Relaxed structures: MgPd5Sn

In MgPd5Sn, every Pd atom was replaced by Ni or Au. Each began in the structure of MgPd5Sn, and the atoms and the lattice relaxed within its symmetry.

MgPd5Sn (P4/mmm), relaxed in BLYP (VASP):
{"group": "P4/mmm", "cell": {"a": 4.117, "c": 7.604}, "sites": [["Mg", "1a", 0, 0, 0], ["Pd", "1c", 0.5, 0.5, 0], ["Pd", "4i", 0, 0.5, 0.2612], ["Sn", "1d", 0.5, 0.5, 0.5]]}

MgPd5Sn (P4/mmm), relaxed in HSEsol (our DFT code):
{"group": "P4/mmm", "cell": {"a": 3.983, "c": 7.244}, "sites": [["Mg", "1a", 0, 0, 0], ["Pd", "1c", 0.5, 0.5, 0], ["Pd", "4i", 0, 0.5, 0.2646], ["Sn", "1d", 0.5, 0.5, 0.5]]}

MgNi5Sn (P4/mmm), relaxed in BLYP (VASP):
{"group": "P4/mmm", "cell": {"a": 3.652, "c": 7.614}, "sites": [["Mg", "1a", 0, 0, 0], ["Ni", "1c", 0.5, 0.5, 0], ["Ni", "4i", 0, 0.5, 0.2459], ["Sn", "1d", 0.5, 0.5, 0.5]]}

MgNi5Sn (P4/mmm), relaxed in HSEsol (our DFT code):
{"group": "P4/mmm", "cell": {"a": 3.504, "c": 7.344}, "sites": [["Mg", "1a", 0, 0, 0], ["Ni", "1c", 0.5, 0.5, 0], ["Ni", "4i", 0, 0.5, 0.2496], ["Sn", "1d", 0.5, 0.5, 0.5]]}

MgAu5Sn (P4/mmm), relaxed in PBEsol (our DFT code):
{"group": "P4/mmm", "cell": {"a": 4.017, "c": 8.214}, "sites": [["Au", "1c", 0.5, 0.5, 0], ["Au", "4i", 0, 0.5, 0.2533], ["Mg", "1a", 0, 0, 0], ["Sn", "1d", 0.5, 0.5, 0.5]]}

MgAu5Sn (P4/mmm), relaxed in BLYP (VASP):
{"group": "P4/mmm", "cell": {"a": 4.253, "c": 8.443}, "sites": [["Au", "1c", 0.5, 0.5, 0], ["Au", "4i", 0, 0.5, 0.2486], ["Mg", "1a", 0, 0, 0], ["Sn", "1d", 0.5, 0.5, 0.5]]}

MgAu5Sn (P4/mmm), relaxed in HSE06 (our DFT code):
{"group": "P4/mmm", "cell": {"a": 4.131, "c": 8.01}, "sites": [["Au", "1c", 0.5, 0.5, 0], ["Au", "4i", 0, 0.5, 0.2544], ["Mg", "1a", 0, 0, 0], ["Sn", "1d", 0.5, 0.5, 0.5]]}

MgAu5Sn (P4/mmm), relaxed in HSEsol (our DFT code):
{"group": "P4/mmm", "cell": {"a": 4.08, "c": 7.935}, "sites": [["Au", "1c", 0.5, 0.5, 0], ["Au", "4i", 0, 0.5, 0.255], ["Mg", "1a", 0, 0, 0], ["Sn", "1d", 0.5, 0.5, 0.5]]}

MgNi5Sn (P4/mmm), held on the lattice of MgPd5Sn, spin-polarized, relaxed in r2SCAN (our DFT code):
{"group": "P4/mmm", "cell": {"a": 3.996, "c": 7.406}, "sites": [["Mg", "1a", 0, 0, 0], ["Ni", "1c", 0.5, 0.5, 0], ["Ni", "4i", 0, 0.5, 0.2388], ["Sn", "1d", 0.5, 0.5, 0.5]]}

MgNi5Sn (P4/mmm), held on the lattice of MgPd5Sn, spin-polarized, relaxed in PBEsol (our DFT code):
{"group": "P4/mmm", "cell": {"a": 3.937, "c": 7.479}, "sites": [["Mg", "1a", 0, 0, 0], ["Ni", "1c", 0.5, 0.5, 0], ["Ni", "4i", 0, 0.5, 0.2409], ["Sn", "1d", 0.5, 0.5, 0.5]]}

MgNi5Sn (P4/mmm), held on the lattice of MgPd5Sn, spin-polarized, relaxed in BLYP (VASP):
{"group": "P4/mmm", "cell": {"a": 4.117, "c": 7.602}, "sites": [["Mg", "1a", 0, 0, 0], ["Ni", "1c", 0.5, 0.5, 0], ["Ni", "4i", 0, 0.5, 0.2348], ["Sn", "1d", 0.5, 0.5, 0.5]]}

MgNi5Sn (P4/mmm), held on the lattice of MgPd5Sn, spin-polarized, relaxed in HSE06 (our DFT code) (doubtful):
{"group": "P4/mmm", "cell": {"a": 4.029, "c": 7.306}, "sites": [["Mg", "1a", 0, 0, 0], ["Ni", "1c", 0.5, 0.5, 0], ["Ni", "4i", 0, 0.5, 0.2412], ["Sn", "1d", 0.5, 0.5, 0.5]]}

MgNi5Sn (P4/mmm), held on the lattice of MgPd5Sn, spin-polarized, relaxed in HSEsol (our DFT code) (doubtful):
{"group": "P4/mmm", "cell": {"a": 3.984, "c": 7.242}, "sites": [["Mg", "1a", 0, 0, 0], ["Ni", "1c", 0.5, 0.5, 0], ["Ni", "4i", 0, 0.5, 0.2404], ["Sn", "1d", 0.5, 0.5, 0.5]]}
